Relaxed structures from a DFT study of interstitial Ta in AlSb (F-43m)

They can include metastable forms and reference structures, such as a clean host or a free molecule. Learned potentials proposed many of the starting structures, and made any amorphous part.

A periodic cell (Al27Sb27Ta, charge +3, net moment 2 μB), relaxed in r2SCAN+rVV10:
55
Lattice="9.2372 0 -9.2372 0 9.2372 -9.2372 9.2372 9.2372 0" pbc="T T T"
Sb 10.76 10.775 -16.952
Sb 13.872 13.843 -16.947
Sb 16.942 16.949 -16.942
Al 12.282 9.249 -15.428
Sb 10.792 7.696 -13.853
Sb 13.856 10.834 -13.859
Ta 13.855 13.784 -13.859
Sb 16.952 13.847 -13.871
Sb 13.857 16.952 -13.856
Sb 7.686 10.79 -13.847
Sb 10.759 13.845 -13.843
Al 9.215 9.219 -12.37
Al 6.204 6.218 -12.273
Al 15.429 9.25 -12.286
Al 12.178 12.288 -12.18
Sb 10.787 4.629 -10.789
Sb 13.856 7.696 -10.792
Sb 4.624 10.791 -10.79
Sb 16.95 10.777 -10.762
Sb 7.691 13.842 -10.785
Sb 13.838 13.848 -10.763
Sb 10.768 16.949 -10.772
Sb 7.73 7.712 -10.741
Sb 10.721 10.675 -10.718
Al 6.1 9.22 -9.26
Al 6.191 3.047 -9.22
Al 9.237 6.108 -9.238
Al 3.036 6.194 -9.221
Al 12.375 9.219 -9.213
Al 9.24 12.355 -9.237
Al 9.236 18.468 -9.239
Sb 7.758 10.674 -7.759
Sb 7.686 4.629 -7.688
Sb 4.62 7.696 -7.683
Sb 10.748 7.705 -7.733
Sb 13.851 10.791 -7.685
Sb 10.785 13.843 -7.688
Al 6.304 12.285 -6.293
Al 6.191 0.015 -6.189
Al 9.217 3.044 -6.194
Al 0.018 6.194 -6.199
Al 6.151 6.156 -6.151
Al 12.271 6.219 -6.198
Al 3.094 3.093 -6.144
Al 9.263 9.217 -6.105
Sb 4.62 4.633 -4.617
Sb 7.683 7.697 -4.623
Sb 10.788 10.79 -4.628
Al 6.146 3.092 -3.091
Al 3.088 6.156 -3.086
Al 3.047 0.015 -3.049
Al 0.019 3.045 -3.046
Al 9.22 6.193 -3.04
Al 3.043 3.047 -0.018
Al 6.2 6.192 -0.015

A periodic cell (Al27Sb27Ta, charge +1, net moment 2 μB), relaxed in r2SCAN+rVV10:
55
Lattice="9.2372 0 -9.2372 0 9.2372 -9.2372 9.2372 9.2372 0" pbc="T T T"
Al 12.301 12.311 -18.451
Al 15.41 15.416 -18.449
Sb 10.759 10.786 -16.929
Sb 13.859 13.86 -16.895
Sb 16.931 16.963 -16.926
Al 9.232 6.184 -15.417
Al 12.294 9.257 -15.402
Al 9.239 12.316 -15.39
Sb 10.778 7.702 -13.86
Sb 16.969 13.862 -13.867
Sb 13.828 17.012 -13.857
Sb 7.69 10.802 -13.84
Sb 13.845 10.812 -13.845
Sb 10.794 13.862 -13.832
Ta 13.846 13.88 -13.84
Al 9.237 3.072 -12.291
Al 6.135 6.183 -12.318
Al 12.313 6.17 -12.309
Al 9.206 9.214 -12.343
Al 15.403 9.253 -12.292
Al 9.242 15.42 -12.283
Al 12.26 12.273 -12.204
Sb 10.786 4.626 -10.768
Sb 7.674 7.687 -10.778
Sb 13.857 7.7 -10.766
Sb 4.612 10.799 -10.767
Sb 16.926 10.794 -10.763
Sb 7.692 13.868 -10.764
Sb 10.759 16.968 -10.755
Sb 10.723 10.723 -10.749
Sb 13.817 13.864 -10.721
Al 9.219 0.02 -9.228
Al 6.16 3.072 -9.217
Al 9.211 6.13 -9.246
Al 3.031 6.187 -9.217
Al 6.113 9.217 -9.249
Al 12.332 9.234 -9.225
Al 9.225 12.327 -9.233
Sb 7.686 4.627 -7.676
Sb 4.602 7.7 -7.68
Sb 10.729 7.716 -7.729
Sb 7.706 10.726 -7.732
Sb 13.838 10.791 -7.686
Sb 10.758 13.855 -7.691
Al 6.169 0.031 -6.167
Al 12.277 6.262 -6.176
Al 6.252 12.274 -6.189
Al 3.07 3.096 -6.146
Al 6.146 6.166 -6.141
Al 9.231 9.235 -6.127
Sb 4.607 4.632 -4.607
Sb 7.688 7.7 -4.602
Sb 10.764 10.794 -4.617
Al 6.147 3.1 -3.068
Al 3.04 0.033 -3.047

A periodic cell (Al27Sb27Ta, charge -1), relaxed in r2SCAN+rVV10:
55
Lattice="9.2372 0 -9.2372 0 9.2372 -9.2372 9.2372 9.2372 0" pbc="T T T"
Sb 13.882 13.881 -16.958
Sb 10.786 10.787 -16.925
Sb 16.946 16.956 -16.943
Al 12.318 9.242 -15.393
Al 9.258 12.321 -15.377
Al 12.33 15.392 -15.388
Al 15.396 18.464 -15.4
Sb 10.775 7.689 -13.871
Sb 13.869 10.745 -13.851
Sb 7.696 10.778 -13.867
Ta 13.856 13.863 -13.854
Sb 16.953 13.876 -13.873
Sb 13.853 16.973 -13.858
Sb 10.76 13.886 -13.831
Al 12.315 6.16 -12.312
Al 9.228 9.22 -12.334
Al 15.405 9.244 -12.307
Al 6.164 12.314 -12.312
Al 12.304 12.29 -12.301
Al 18.454 12.315 -12.332
Al 9.251 15.399 -12.299
Al 15.373 15.39 -12.335
Sb 10.78 4.6 -10.783
Sb 7.68 7.674 -10.796
Sb 13.873 7.692 -10.774
Sb 4.608 10.776 -10.782
Sb 10.774 10.756 -10.781
Sb 16.936 10.787 -10.772
Sb 7.705 13.865 -10.774
Sb 13.839 13.88 -10.752
Sb 10.767 16.958 -10.766
Al 15.379 12.316 -9.253
Al 9.243 0.02 -9.231
Al 9.233 6.14 -9.243
Al 6.143 9.221 -9.247
Al 12.329 9.221 -9.231
Al 3.096 12.317 -9.22
Al 9.239 12.318 -9.242
Al 6.181 15.396 -9.225
Al 12.295 15.393 -9.249
Sb 7.694 4.602 -7.693
Sb 4.603 7.69 -7.701
Sb 10.785 7.672 -7.69
Sb 7.699 10.759 -7.705
Sb 13.862 10.778 -7.697
Sb 10.77 13.862 -7.702
Al 6.162 6.162 -6.161
Al 6.175 12.287 -6.175
Al 12.313 12.316 -6.161
Al 9.222 15.391 -6.176
Al 9.243 9.222 -6.148
Sb 4.621 4.621 -4.617
Sb 7.7 7.694 -4.604
Sb 10.774 10.778 -4.612
Al 12.309 9.227 -3.081

A periodic cell (Al27Sb27Ta, charge -1, net moment 2 μB), relaxed in r2SCAN+rVV10:
55
Lattice="9.2372 0 -9.2372 0 9.2372 -9.2372 9.2372 9.2372 0" pbc="T T T"
Al 12.331 12.326 -18.458
Sb 13.912 13.857 -16.957
Sb 10.791 10.792 -16.919
Sb 16.946 16.968 -16.94
Al 12.333 9.247 -15.376
Al 9.252 12.323 -15.38
Al 12.337 15.395 -15.369
Sb 10.771 7.694 -13.869
Sb 7.703 10.788 -13.856
Sb 13.859 10.836 -13.854
Sb 16.957 13.844 -13.908
Ta 13.854 13.87 -13.857
Sb 13.855 17.026 -13.856
Sb 10.751 13.857 -13.803
Al 12.313 6.166 -12.311
Al 9.21 9.202 -12.333
Al 15.381 9.245 -12.332
Al 9.245 15.401 -12.282
Al 15.367 15.388 -12.347
Al 12.25 12.281 -12.247
Sb 10.777 4.606 -10.779
Sb 7.676 7.652 -10.803
Sb 13.869 7.696 -10.771
Sb 4.618 10.787 -10.77
Sb 16.923 10.789 -10.789
Sb 7.713 13.853 -10.763
Sb 10.77 16.97 -10.767
Sb 10.739 10.702 -10.745
Sb 13.809 13.853 -10.748
Al 6.143 9.203 -9.266
Al 9.24 0.036 -9.234
Al 9.234 6.135 -9.241
Al 12.329 9.206 -9.214
Al 9.241 12.283 -9.239
Al 15.383 12.321 -9.25
Al 6.194 15.401 -9.23
Al 12.285 15.399 -9.242
Sb 7.697 4.606 -7.695
Sb 4.606 7.699 -7.702
Sb 10.793 7.654 -7.684
Sb 7.739 10.7 -7.739
Sb 13.855 10.787 -7.704
Sb 10.763 13.852 -7.71
Al 6.164 0.023 -6.165
Al 3.078 3.088 -6.162
Al 6.163 6.168 -6.162
Al 6.225 12.27 -6.233
Al 9.229 15.394 -6.187
Al 9.265 9.202 -6.148
Sb 4.62 4.633 -4.618
Sb 7.705 7.696 -4.605
Sb 10.77 10.788 -4.623
Al 3.07 0.024 -3.075
Al 6.162 3.087 -3.074
Al 9.223 12.319 -3.094

A periodic cell (Al27Sb27Ta, charge -3), relaxed in r2SCAN+rVV10:
55
Lattice="9.2372 0 -9.2372 0 9.2372 -9.2372 9.2372 9.2372 0" pbc="T T T"
Al 12.343 12.318 -18.445
Sb 13.901 13.876 -16.971
Sb 10.813 10.768 -16.898
Sb 16.941 16.962 -16.937
Al 9.277 12.321 -15.366
Al 12.334 15.387 -15.385
Al 18.458 15.391 -15.4
Sb 10.755 7.697 -13.852
Sb 7.698 10.789 -13.867
Ta 13.854 13.881 -13.857
Sb 16.953 13.861 -13.902
Sb 13.851 16.993 -13.862
Sb 13.866 10.74 -13.846
Sb 10.76 13.869 -13.802
Al 12.305 6.163 -12.299
Al 9.215 9.226 -12.319
Al 12.342 12.281 -12.31
Al 18.436 12.312 -12.346
Al 9.254 15.398 -12.31
Al 15.366 15.386 -12.341
Sb 10.761 4.58 -10.768
Sb 7.681 7.666 -10.804
Sb 13.853 7.705 -10.755
Sb 4.611 10.789 -10.778
Sb 10.756 10.76 -10.765
Sb 16.911 10.758 -10.801
Sb 7.711 13.871 -10.773
Sb 10.776 16.963 -10.771
Sb 13.821 13.871 -10.738
Al 6.16 9.227 -9.263
Al 15.37 12.31 -9.267
Al 9.246 0.028 -9.229
Al 9.235 6.125 -9.242
Al 12.309 9.229 -9.218
Al 9.24 12.297 -9.236
Al 6.17 15.4 -9.231
Al 12.309 15.398 -9.243
Sb 7.712 4.581 -7.709
Sb 4.622 7.708 -7.716
Sb 10.781 7.672 -7.684
Sb 7.714 10.759 -7.715
Sb 13.857 10.791 -7.7
Sb 10.769 13.872 -7.701
Al 6.141 0.014 -6.153
Al 3.083 3.088 -6.155
Al 6.171 6.163 -6.175
Al 9.257 9.229 -6.163
Al 6.135 12.281 -6.162
Al 3.119 9.197 -6.115
Sb 4.619 4.655 -4.619
Sb 7.722 7.698 -4.624
Sb 10.774 10.792 -4.614
Al 3.088 0.014 -3.095
Al 6.155 3.087 -3.082
Al 6.13 9.192 -3.11

A periodic cell (Al27Sb27Ta, charge -2, net moment 1 μB), relaxed in r2SCAN+rVV10:
55
Lattice="9.2372 0 -9.2372 0 9.2372 -9.2372 9.2372 9.2372 0" pbc="T T T"
Al 12.34 12.323 -18.45
Sb 13.894 13.882 -16.963
Sb 10.798 10.781 -16.915
Sb 16.945 16.959 -16.938
Al 9.267 12.325 -15.369
Al 12.335 15.393 -15.384
Sb 10.765 7.694 -13.865
Sb 7.699 10.782 -13.867
Ta 13.855 13.873 -13.856
Sb 16.952 13.868 -13.889
Sb 13.854 16.987 -13.858
Sb 13.867 10.743 -13.848
Sb 10.762 13.88 -13.815
Al 12.312 6.165 -12.308
Al 9.222 9.22 -12.325
Al 6.163 12.317 -12.312
Al 12.324 12.281 -12.308
Al 18.446 12.317 -12.34
Al 9.253 15.397 -12.301
Al 15.369 15.387 -12.338
Sb 10.774 4.595 -10.777
Sb 7.679 7.667 -10.8
Sb 13.865 7.699 -10.763
Sb 4.609 10.781 -10.776
Sb 10.764 10.758 -10.774
Sb 16.923 10.774 -10.788
Sb 7.71 13.864 -10.77
Sb 10.772 16.961 -10.767
Sb 13.827 13.874 -10.747
Al 6.153 9.222 -9.254
Al 15.375 12.317 -9.26
Al 9.243 0.025 -9.231
Al 9.234 6.134 -9.242
Al 12.316 9.225 -9.226
Al 9.238 12.297 -9.24
Al 6.179 15.397 -9.228
Al 12.3 15.392 -9.245
Sb 7.7 4.596 -7.698
Sb 4.61 7.699 -7.709
Sb 10.785 7.671 -7.686
Sb 7.707 10.757 -7.711
Sb 13.86 10.784 -7.703
Sb 10.765 13.861 -7.706
Al 6.165 6.165 -6.164
Al 9.249 9.225 -6.157
Al 15.387 9.24 -6.159
Al 6.153 12.28 -6.168
Al 12.314 12.319 -6.162
Al 9.223 15.388 -6.171
Al 3.098 9.225 -6.139
Sb 4.62 4.631 -4.618
Sb 7.713 7.696 -4.611
Sb 10.772 10.785 -4.614
Al 6.149 9.221 -3.089
Al 12.316 9.24 -3.087

A periodic cell (Al27Sb27Ta, net moment 1 μB), relaxed in r2SCAN+rVV10 with forces of up to 0.14 eV/Å left:
55
Lattice="9.2372 0 -9.2372 0 9.2372 -9.2372 9.2372 9.2372 0" pbc="T T T"
Al 12.314 12.332 -18.446
Al 15.425 15.412 -18.448
Sb 10.77 10.804 -16.918
Sb 13.895 13.871 -16.923
Sb 16.936 16.977 -16.928
Al 12.312 9.283 -15.376
Al 9.236 12.326 -15.377
Al 12.315 15.417 -15.362
Al 18.453 15.407 -15.42
Sb 10.775 7.699 -13.869
Sb 16.936 13.869 -13.879
Sb 7.684 10.796 -13.848
Sb 13.854 10.874 -13.846
Sb 10.749 13.879 -13.808
Ta 13.845 13.877 -13.844
Sb 13.845 17.005 -13.841
Al 12.309 6.173 -12.304
Al 9.205 9.21 -12.345
Al 15.387 9.284 -12.31
Al 18.454 12.322 -12.313
Al 9.236 15.415 -12.267
Al 15.367 15.407 -12.326
Al 12.212 12.314 -12.225
Sb 10.773 4.62 -10.774
Sb 7.673 7.676 -10.783
Sb 13.874 7.702 -10.773
Sb 4.6 10.798 -10.768
Sb 16.926 10.803 -10.764
Sb 7.697 13.864 -10.755
Sb 13.807 13.872 -10.754
Sb 10.756 16.978 -10.754
Sb 10.74 10.704 -10.746
Al 6.107 9.206 -9.254
Al 9.228 0.036 -9.222
Al 9.222 6.142 -9.231
Al 12.342 9.212 -9.21
Al 9.229 12.309 -9.232
Al 15.377 12.326 -9.237
Al 12.265 15.409 -9.237
Sb 7.678 4.62 -7.679
Sb 4.582 7.7 -7.678
Sb 10.778 7.673 -7.685
Sb 7.716 10.697 -7.726
Sb 13.846 10.796 -7.686
Sb 10.754 13.86 -7.698
Al 6.156 0.017 -6.157
Al 6.251 12.3 -6.234
Al 3.066 3.095 -6.15
Al 6.146 6.172 -6.144
Al 9.248 9.205 -6.121
Sb 4.607 4.631 -4.607
Sb 7.68 7.702 -4.586
Sb 10.763 10.794 -4.612
Al 3.05 0.019 -3.06
Al 6.15 3.096 -3.064

A periodic cell (Al27Sb27Ta, charge +2, net moment 3 μB), relaxed in r2SCAN+rVV10:
55
Lattice="9.2372 0 -9.2372 0 9.2372 -9.2372 9.2372 9.2372 0" pbc="T T T"
Sb 10.768 10.771 -16.944
Sb 13.865 13.857 -16.925
Sb 16.942 16.945 -16.94
Al 9.238 12.292 -15.414
Sb 10.785 7.686 -13.86
Sb 7.688 10.789 -13.853
Sb 13.857 10.784 -13.854
Ta 13.856 13.858 -13.856
Sb 16.923 13.858 -13.864
Sb 13.854 16.933 -13.858
Sb 10.789 13.859 -13.848
Al 9.233 9.23 -12.365
Al 6.219 6.229 -12.254
Al 9.238 15.415 -12.288
Al 12.248 12.245 -12.245
Sb 10.789 4.618 -10.791
Sb 13.862 7.688 -10.785
Sb 4.621 10.789 -10.789
Sb 16.945 10.773 -10.767
Sb 7.696 13.853 -10.78
Sb 13.848 13.856 -10.787
Sb 10.772 16.945 -10.771
Sb 7.743 7.737 -10.73
Sb 10.736 10.721 -10.739
Al 9.236 6.101 -9.239
Al 6.108 9.23 -9.241
Al 12.363 9.231 -9.235
Al 3.06 12.292 -9.239
Al 9.238 12.342 -9.237
Al 15.415 12.291 -9.236
Al 6.189 15.415 -9.237
Al 12.287 15.414 -9.236
Al 9.237 18.469 -9.238
Sb 7.686 4.617 -7.686
Sb 4.614 7.686 -7.689
Sb 10.73 7.733 -7.748
Sb 7.735 10.721 -7.74
Sb 13.851 10.788 -7.688
Sb 10.78 13.852 -7.693
Al 6.18 0.004 -6.181
Al 3.087 3.091 -6.151
Al 6.152 6.153 -6.15
Al 12.255 6.228 -6.222
Al 3.054 9.235 -6.183
Al 6.23 12.245 -6.227
Al 9.238 15.414 -6.186
Al 9.242 9.23 -6.114
Sb 4.62 4.622 -4.618
Sb 7.692 7.687 -4.616
Sb 10.785 10.789 -4.624
Al 3.056 0.004 -3.059
Al 6.154 3.091 -3.084
Al 3.089 6.154 -3.086
Al 6.187 9.235 -3.053
Al 9.238 12.292 -3.062

A periodic cell (Al64Sb64Ta, charge +1, net moment 2 μB), relaxed in r2SCAN+rVV10:
129
Lattice="-12.3163 0 12.3163 0 12.3163 12.3163 -12.3163 12.3163 0" pbc="T T T"
Al -0.011 0.021 0.013
Al -3.069 3.075 0.013
Al -6.14 6.136 0.009
Al -9.267 9.258 0.008
Al -3.069 0.021 3.071
Al -6.156 3.087 3.082
Al -0.014 3.074 3.067
Al -9.238 6.162 3.083
Al -3.08 6.158 3.087
Al -12.316 9.245 3.082
Al -6.166 9.234 3.081
Al -9.245 12.319 3.085
Sb -4.62 4.624 4.623
Sb -7.7 7.698 4.624
Sb -10.774 10.775 4.622
Sb -13.855 13.865 4.626
Al -6.135 0.021 6.134
Al -15.386 9.26 6.129
Al -9.237 3.089 6.157
Al -3.077 3.09 6.159
Al -12.31 6.16 6.157
Al -6.155 6.166 6.163
Al -9.232 9.242 6.163
Al -3.078 9.239 6.165
Al -12.311 12.32 6.153
Al -6.153 12.314 6.163
Sb -7.698 4.627 7.697
Sb -10.77 7.698 7.696
Sb -4.613 7.702 7.705
Sb -13.85 10.776 7.691
Sb -7.687 10.776 7.703
Sb -16.934 13.867 7.699
Sb -10.767 13.855 7.697
Sb -13.851 16.945 7.701
Al -12.313 3.087 9.242
Al -6.16 3.089 9.236
Al -9.231 6.165 9.241
Al -3.074 6.167 9.242
Al -12.311 9.235 9.232
Al -6.149 9.24 9.244
Al -18.469 9.256 9.238
Al -15.402 12.309 9.222
Al -9.227 12.316 9.237
Al -3.075 12.317 9.245
Al -12.337 15.369 9.223
Al -9.266 0.022 9.26
Al -15.383 6.134 9.256
Al -9.284 18.423 9.333
Sb -10.772 4.625 10.776
Sb -13.85 7.697 10.774
Sb -7.687 7.7 10.78
Sb -16.944 10.769 10.771
Sb -10.768 10.773 10.772
Sb -4.608 10.775 10.784
Sb -13.867 13.839 10.776
Sb -20.014 13.865 10.777
Sb -7.687 13.86 10.771
Sb -16.933 16.943 10.776
Sb -10.819 16.883 10.814
Sb -13.844 20.022 10.775
Al -9.237 3.09 12.318
Al -12.309 6.16 12.317
Al -15.402 9.22 12.31
Al -9.228 9.237 12.316
Al -18.492 12.311 12.312
Al -12.316 12.304 12.307
Al -6.149 12.316 12.317
Al -15.405 15.388 12.307
Al -9.222 15.375 12.333
Al -18.466 18.482 12.322
Al -12.329 18.481 12.332
Al -15.387 21.558 12.323
Sb -13.865 10.77 13.843
Sb -16.937 13.841 13.846
Sb -13.856 4.632 13.856
Sb -16.939 7.696 13.86
Sb -10.764 7.696 13.858
Sb -20.023 10.775 13.86
Sb -7.687 10.771 13.861
Sb -10.785 13.844 13.853
Sb -23.087 13.866 13.858
Sb -4.623 13.864 13.858
Sb -20.012 16.945 13.86
Sb -13.861 16.916 13.85
Sb -7.701 16.938 13.861
Sb -16.934 20.022 13.869
Sb -10.781 20.015 13.863
Sb -13.853 23.101 13.861
Al -12.335 9.218 15.376
Al -15.402 12.304 15.392
Al -9.221 12.325 15.384
Al -18.489 15.372 15.376
Al -12.316 15.389 15.395
Al -21.564 18.462 15.408
Al -15.38 18.48 15.383
Al -18.461 21.568 15.418
Sb -13.853 7.695 16.946
Sb -16.938 10.77 16.936
Sb -10.815 10.804 16.895
Sb -13.858 13.844 16.925
Sb -20.014 13.854 16.943
Sb -7.699 13.866 16.934
Sb -23.105 16.923 16.923
Sb -16.898 16.885 16.895
Sb -10.78 16.934 16.928
Sb -13.849 20.012 16.933
Sb -16.922 23.115 16.926
Sb -20.014 20.007 16.966
Al -9.271 9.338 18.442
Al -18.375 18.426 18.433
Al -12.325 12.326 18.488
Al -21.567 15.404 18.46
Al -15.378 15.375 18.489
Al -24.62 18.461 18.464
Sb -13.849 10.772 20.021
Sb -16.939 13.858 20.024
Sb -10.779 13.868 20.012
Sb -13.849 16.936 20.011
Sb -20.019 16.962 20.01
Sb -23.063 20.006 20.014
Ta -20.01 20.022 20.018
Sb -16.888 19.997 19.994
Sb -20.029 23.157 20.001
Al -18.459 15.416 21.568
Al -24.612 21.568 21.566
Sb -13.855 13.865 23.092
Sb -16.919 16.931 23.109
Sb -20.035 19.996 23.134
Sb -23.105 23.114 23.107

A periodic cell (Al64Sb64Ta, charge -1), relaxed in r2SCAN+rVV10:
129
Lattice="-12.3163 0 12.3163 0 12.3163 12.3163 -12.3163 12.3163 0" pbc="T T T"
Al -3.075 0.018 3.079
Al -6.163 3.087 3.081
Al -3.083 6.168 3.084
Al -6.164 9.232 3.076
Al -9.238 12.314 3.083
Sb -4.614 4.619 4.62
Sb -7.703 7.688 4.616
Sb -10.782 10.772 4.617
Sb -13.848 13.868 4.621
Al -6.16 6.153 6.159
Al -9.242 9.229 6.156
Al -3.077 9.232 6.163
Al -12.315 12.315 6.16
Al -6.161 12.312 6.165
Al -15.391 15.402 6.165
Sb -7.703 4.612 7.697
Sb -10.783 7.688 7.695
Sb -4.617 7.689 7.702
Sb -13.855 10.771 7.688
Sb -7.697 10.76 7.7
Sb -16.934 13.855 7.687
Sb -10.769 13.85 7.691
Sb -13.846 16.937 7.697
Al -9.244 6.149 9.239
Al -18.476 9.238 9.238
Al -12.321 9.231 9.234
Al -6.153 9.229 9.244
Al -15.401 12.307 9.226
Al -9.231 12.312 9.236
Al -3.082 12.316 9.239
Al -18.478 15.386 9.234
Al -12.312 15.387 9.23
Al -15.387 18.471 9.242
Al -9.241 18.467 9.241
Sb -10.786 4.615 10.781
Sb -13.86 7.689 10.77
Sb -7.697 7.685 10.777
Sb -16.944 10.766 10.771
Sb -10.771 10.766 10.772
Sb -4.614 10.775 10.782
Sb -13.854 13.842 10.771
Sb -20.025 13.855 10.775
Sb -7.688 13.852 10.772
Sb -16.934 16.925 10.775
Sb -10.765 16.928 10.767
Sb -13.85 20.018 10.781
Al -12.322 0.02 12.324
Al -15.394 3.093 12.321
Al -9.235 3.084 12.317
Al -12.316 6.168 12.315
Al -15.403 9.222 12.312
Al -9.232 9.23 12.319
Al -18.488 12.308 12.312
Al -12.317 12.3 12.312
Al -6.155 12.318 12.317
Al -15.399 15.379 12.312
Al -9.231 15.384 12.314
Al -18.471 18.467 12.323
Al -12.313 18.466 12.312
Al -6.167 18.472 12.304
Al -15.39 21.553 12.32
Sb -13.856 16.918 13.85
Sb -13.855 4.632 13.86
Sb -16.945 7.688 13.855
Sb -10.768 7.688 13.858
Sb -20.026 10.772 13.859
Sb -13.858 10.762 13.853
Sb -7.685 10.771 13.851
Sb -16.94 13.842 13.855
Sb -10.776 13.84 13.851
Sb -23.091 13.866 13.865
Sb -4.618 13.868 13.855
Sb -20.018 16.933 13.863
Sb -7.7 16.932 13.851
Sb -16.926 20.013 13.856
Sb -10.784 20.017 13.853
Sb -13.856 23.104 13.859
Al -12.313 3.095 15.399
Al -12.313 9.224 15.397
Al -15.4 12.3 15.394
Al -9.226 12.307 15.395
Al -18.484 15.383 15.396
Al -12.318 15.379 15.394
Al -21.547 18.474 15.413
Al -15.398 18.461 15.396
Al -9.245 18.469 15.389
Al -18.461 21.556 15.404
Al -12.322 21.55 15.395
Sb -13.853 7.691 16.942
Sb -16.941 10.767 16.94
Sb -10.772 10.769 16.938
Sb -20.021 13.849 16.943
Sb -13.861 13.84 16.935
Sb -7.69 13.854 16.933
Sb -23.088 16.937 16.939
Sb -16.947 16.924 16.942
Sb -10.783 16.925 16.932
Sb -20.003 20.018 16.908
Sb -13.863 20.014 16.93
Sb -16.925 23.105 16.925
Al -9.239 9.238 18.471
Al -12.316 12.307 18.483
Al -21.552 15.407 18.476
Al -15.398 15.385 18.48
Al -9.24 15.384 18.473
Al -24.615 18.475 18.479
Al -18.469 18.465 18.47
Al -12.327 18.467 18.471
Al -15.41 21.555 18.465
Al -18.472 24.619 18.47
Sb -13.86 10.772 20.025
Sb -16.939 13.852 20.022
Sb -10.782 13.854 20.022
Sb -20.008 16.905 20.018
Sb -13.866 16.933 20.018
Sb -23.12 20.019 20.022
Ta -20.015 20.018 20.013
Sb -16.91 20.015 20.008
Sb -20.017 23.124 20.012
Al -12.322 15.398 21.549
Al -18.467 15.408 21.561
Al -15.414 18.472 21.551
Al -24.62 21.56 21.564
Al -21.561 24.62 21.557
Sb -13.865 13.866 23.095
Sb -16.934 16.939 23.101
Sb -20.022 20.017 23.122
Sb -23.105 23.108 23.107
Al -21.566 21.557 24.621

A periodic cell (Al64Sb64Ta, net moment 1 μB), relaxed in r2SCAN+rVV10 with forces of up to 0.11 eV/Å left:
129
Lattice="-12.3163 0 12.3163 0 12.3163 12.3163 -12.3163 12.3163 0" pbc="T T T"
Al -3.071 0.021 3.073
Al -6.164 3.089 3.077
Al -3.085 6.162 3.082
Al -12.319 9.243 3.076
Al -6.17 9.235 3.078
Al -9.24 12.324 3.083
Sb -4.624 4.623 4.619
Sb -7.705 7.695 4.619
Sb -10.78 10.782 4.615
Sb -13.853 13.871 4.623
Al -3.084 3.087 6.16
Al -6.166 6.157 6.161
Al -0.001 6.152 6.154
Al -9.24 9.242 6.154
Al -3.082 9.235 6.17
Al -12.312 12.324 6.155
Al -6.16 12.321 6.159
Sb -7.705 4.612 7.696
Sb -10.774 7.695 7.691
Sb -4.626 7.695 7.704
Sb -13.853 10.771 7.681
Sb -7.699 10.779 7.696
Sb -16.937 13.854 7.69
Sb -10.766 13.866 7.689
Sb -13.859 16.939 7.7
Al -12.316 3.089 9.234
Al -6.164 3.072 9.234
Al -9.236 6.159 9.236
Al -3.084 6.157 9.244
Al -18.477 9.242 9.235
Al -12.316 9.235 9.227
Al -6.157 9.244 9.24
Al -15.402 12.301 9.22
Al -9.234 12.323 9.234
Al -3.083 12.326 9.242
Al -12.335 15.374 9.226
Al -9.312 18.476 9.308
Al -12.315 21.559 9.265
Sb -10.776 4.623 10.777
Sb -13.85 7.693 10.769
Sb -7.69 7.694 10.775
Sb -16.94 10.759 10.769
Sb -10.766 10.766 10.767
Sb -4.615 10.783 10.78
Sb -13.861 13.83 10.775
Sb -20.021 13.854 10.778
Sb -7.687 13.865 10.765
Sb -16.939 16.925 10.778
Sb -10.805 16.892 10.801
Sb -13.861 20.011 10.786
Al -12.325 0.022 12.326
Al -15.391 3.088 12.32
Al -9.233 3.089 12.316
Al -12.312 6.162 12.315
Al -15.398 9.218 12.313
Al -9.226 9.235 12.317
Al -3.077 9.243 12.319
Al -18.49 12.299 12.309
Al -12.314 12.293 12.312
Al -6.153 12.326 12.313
Al -15.402 15.375 12.31
Al -9.228 15.373 12.329
Al -18.47 18.473 12.319
Al -12.329 18.469 12.327
Al -9.264 21.558 12.311
Sb -16.938 13.832 13.849
Sb -13.856 4.63 13.858
Sb -16.945 7.694 13.859
Sb -10.769 7.696 13.853
Sb -20.032 10.771 13.857
Sb -13.857 10.758 13.855
Sb -7.679 10.771 13.854
Sb -10.777 13.831 13.857
Sb -23.089 13.87 13.859
Sb -4.62 13.871 13.855
Sb -20.016 16.943 13.862
Sb -13.856 16.904 13.853
Sb -7.703 16.94 13.851
Sb -16.925 20.012 13.853
Sb -10.788 20.013 13.857
Sb -13.857 23.105 13.857
Al -12.318 3.088 15.394
Al -9.244 6.158 15.405
Al -12.317 9.218 15.399
Al -15.401 12.295 15.394
Al -9.223 12.3 15.398
Al -18.486 15.375 15.379
Al -12.312 15.375 15.397
Al -15.381 18.469 15.382
Al -9.244 18.474 15.393
Al -18.446 21.558 15.401
Sb -13.864 7.694 16.944
Sb -16.944 10.766 16.942
Sb -10.771 10.76 16.939
Sb -13.853 13.83 16.93
Sb -20.022 13.866 16.946
Sb -7.693 13.855 16.93
Sb -23.098 16.941 16.933
Sb -16.903 16.89 16.904
Sb -10.778 16.926 16.93
Sb -19.987 19.999 16.911
Sb -13.852 20.012 16.925
Sb -16.92 23.108 16.922
Al -18.395 18.469 18.401
Al -15.398 21.557 18.449
Al -9.238 9.244 18.48
Al -12.315 12.299 18.486
Al -6.145 12.315 18.456
Al -21.551 15.434 18.477
Al -15.378 15.371 18.482
Al -9.24 15.386 18.473
Al -12.315 18.473 18.468
Sb -13.86 10.772 20.031
Sb -16.945 13.864 20.021
Sb -10.784 13.854 20.017
Sb -13.857 16.938 20.008
Sb -20.009 16.999 20.014
Sb -23.127 20.001 20.036
Ta -20.014 20.015 20.014
Sb -16.906 19.997 19.99
Sb -20.015 23.152 20.015
Al -9.257 12.318 21.568
Al -18.472 15.433 21.553
Al -15.396 18.468 21.557
Sb -13.857 13.871 23.091
Sb -16.927 16.941 23.098
Sb -20.037 19.998 23.122
Sb -23.108 23.109 23.107
Al -18.469 18.468 24.628
